Relaxed structures: Y3TaPt12

One point defect at a time was put into Y3TaPt12: Y vacancy (site 2 of 2); Pt vacancy (site 2 of 5). The perfect cell has 32 atoms. Its lattice was held, and the atoms relaxed.

Y3TaPt12 (P4/mmm), relaxed in r2SCAN:
{"group": "P4/mmm", "cell": {"a": 4.058, "c": 16.296}, "sites": [["Pt", "1c", 0.5, 0.5, 0], ["Pt", "1d", 0.5, 0.5, 0.5], ["Pt", "2h", 0.5, 0.5, 0.2566], ["Pt", "4i", 0, 0.5, 0.1273], ["Pt", "4i", 0, 0.5, 0.3853], ["Ta", "1b", 0, 0, 0.5], ["Y", "1a", 0, 0, 0], ["Y", "2g", 0, 0, 0.2513]]}

Y3TaPt12 (P4/mmm), relaxed in PBEsol:
{"group": "P4/mmm", "cell": {"a": 4.03, "c": 16.173}, "sites": [["Pt", "1c", 0.5, 0.5, 0], ["Pt", "1d", 0.5, 0.5, 0.5], ["Pt", "2h", 0.5, 0.5, 0.256], ["Pt", "4i", 0, 0.5, 0.1271], ["Pt", "4i", 0, 0.5, 0.3844], ["Ta", "1b", 0, 0, 0.5], ["Y", "1a", 0, 0, 0], ["Y", "2g", 0, 0, 0.251]]}

Y3TaPt12 (P4/mmm), relaxed in r2SCAN+D3(BJ)-ATM:
{"group": "P4/mmm", "cell": {"a": 4.049, "c": 16.257}, "sites": [["Pt", "1c", 0.5, 0.5, 0], ["Pt", "1d", 0.5, 0.5, 0.5], ["Pt", "2h", 0.5, 0.5, 0.2565], ["Pt", "4i", 0, 0.5, 0.1273], ["Pt", "4i", 0, 0.5, 0.3851], ["Ta", "1b", 0, 0, 0.5], ["Y", "1a", 0, 0, 0], ["Y", "2g", 0, 0, 0.2513]]}

A neutral Y vacancy (site 2 of 2) in Y3TaPt12 (P4/mmm), 32-atom cell, relaxed in r2SCAN:
{"group": "I4mm", "cell": {"a": 5.739, "c": 32.591}, "sites": [["Pt", "4b", 0, 0.5, 0.0021], ["Pt", "4b", 0, 0.5, 0.128], ["Pt", "4b", 0, 0.5, 0.2479], ["Pt", "4b", 0, 0.5, 0.3715], ["Pt", "8c", 0.2407, 0.2407, 0.0678], ["Pt", "8c", 0.2457, 0.2457, 0.1895], ["Pt", "8c", 0.2485, 0.2485, 0.4376], ["Pt", "8c", 0.2489, 0.2489, 0.8057], ["Ta", "2a", 0, 0, 0.2482], ["Ta", "2a", 0, 0, 0.7444], ["Y", "2a", 0, 0, 0.0013], ["Y", "2a", 0, 0, 0.3736], ["Y", "2a", 0, 0, 0.5053], ["Y", "2a", 0, 0, 0.6256], ["Y", "2a", 0, 0, 0.8747]]}

A neutral Y vacancy (site 2 of 2) in Y3TaPt12 (P4/mmm), 32-atom cell, relaxed in PBEsol:
{"group": "I4mm", "cell": {"a": 5.699, "c": 32.346}, "sites": [["Pt", "4b", 0, 0.5, 0.0021], ["Pt", "4b", 0, 0.5, 0.1277], ["Pt", "4b", 0, 0.5, 0.248], ["Pt", "4b", 0, 0.5, 0.3718], ["Pt", "8c", 0.2415, 0.2415, 0.0674], ["Pt", "8c", 0.2457, 0.2457, 0.1891], ["Pt", "8c", 0.2487, 0.2487, 0.4377], ["Pt", "8c", 0.2489, 0.2489, 0.8063], ["Ta", "2a", 0, 0, 0.2482], ["Ta", "2a", 0, 0, 0.7448], ["Y", "2a", 0, 0, 0.0013], ["Y", "2a", 0, 0, 0.3739], ["Y", "2a", 0, 0, 0.505], ["Y", "2a", 0, 0, 0.6255], ["Y", "2a", 0, 0, 0.8748]]}

A neutral Y vacancy (site 2 of 2) in Y3TaPt12 (P4/mmm), 32-atom cell, relaxed in r2SCAN+D3(BJ)-ATM:
{"group": "I4mm", "cell": {"a": 5.726, "c": 32.514}, "sites": [["Pt", "4b", 0, 0.5, 0.0021], ["Pt", "4b", 0, 0.5, 0.128], ["Pt", "4b", 0, 0.5, 0.2479], ["Pt", "4b", 0, 0.5, 0.3715], ["Pt", "8c", 0.2407, 0.2407, 0.0678], ["Pt", "8c", 0.2456, 0.2456, 0.1894], ["Pt", "8c", 0.2485, 0.2485, 0.4376], ["Pt", "8c", 0.2489, 0.2489, 0.8058], ["Ta", "2a", 0, 0, 0.2482], ["Ta", "2a", 0, 0, 0.7445], ["Y", "2a", 0, 0, 0.0013], ["Y", "2a", 0, 0, 0.3736], ["Y", "2a", 0, 0, 0.5053], ["Y", "2a", 0, 0, 0.6256], ["Y", "2a", 0, 0, 0.8747]]}

A neutral Pt vacancy (site 2 of 5) in Y3TaPt12 (P4/mmm), 32-atom cell, relaxed in r2SCAN:
{"group": "I4/mmm", "cell": {"a": 5.739, "c": 32.591}, "sites": [["Pt", "2a", 0, 0, 0], ["Pt", "4e", 0, 0, 0.1212], ["Pt", "4e", 0, 0, 0.2502], ["Pt", "4e", 0, 0, 0.3801], ["Pt", "16m", 0.2437, 0.2437, 0.4451], ["Pt", "16m", 0.25, 0.25, 0.1858], ["Ta", "4c", 0, 0.5, 0], ["Y", "4d", 0, 0.5, 0.25], ["Y", "8g", 0, 0.5, 0.1232]]}

A neutral Pt vacancy (site 2 of 5) in Y3TaPt12 (P4/mmm), 32-atom cell, relaxed in PBEsol:
{"group": "I4/mmm", "cell": {"a": 5.699, "c": 32.346}, "sites": [["Pt", "2a", 0, 0, 0], ["Pt", "4e", 0, 0, 0.1215], ["Pt", "4e", 0, 0, 0.2502], ["Pt", "4e", 0, 0, 0.3797], ["Pt", "16m", 0.2443, 0.2443, 0.4445], ["Pt", "16m", 0.25, 0.25, 0.3141], ["Ta", "4c", 0, 0.5, 0], ["Y", "4d", 0, 0.5, 0.25], ["Y", "8g", 0, 0.5, 0.1233]]}

A neutral Pt vacancy (site 2 of 5) in Y3TaPt12 (P4/mmm), 32-atom cell, relaxed in r2SCAN+D3(BJ)-ATM:
{"group": "I4/mmm", "cell": {"a": 5.726, "c": 32.514}, "sites": [["Pt", "2a", 0, 0, 0], ["Pt", "4e", 0, 0, 0.1212], ["Pt", "4e", 0, 0, 0.2502], ["Pt", "4e", 0, 0, 0.3801], ["Pt", "16m", 0.2437, 0.2437, 0.445], ["Pt", "16m", 0.25, 0.25, 0.1858], ["Ta", "4c", 0, 0.5, 0], ["Y", "4d", 0, 0.5, 0.25], ["Y", "8g", 0, 0.5, 0.1232]]}
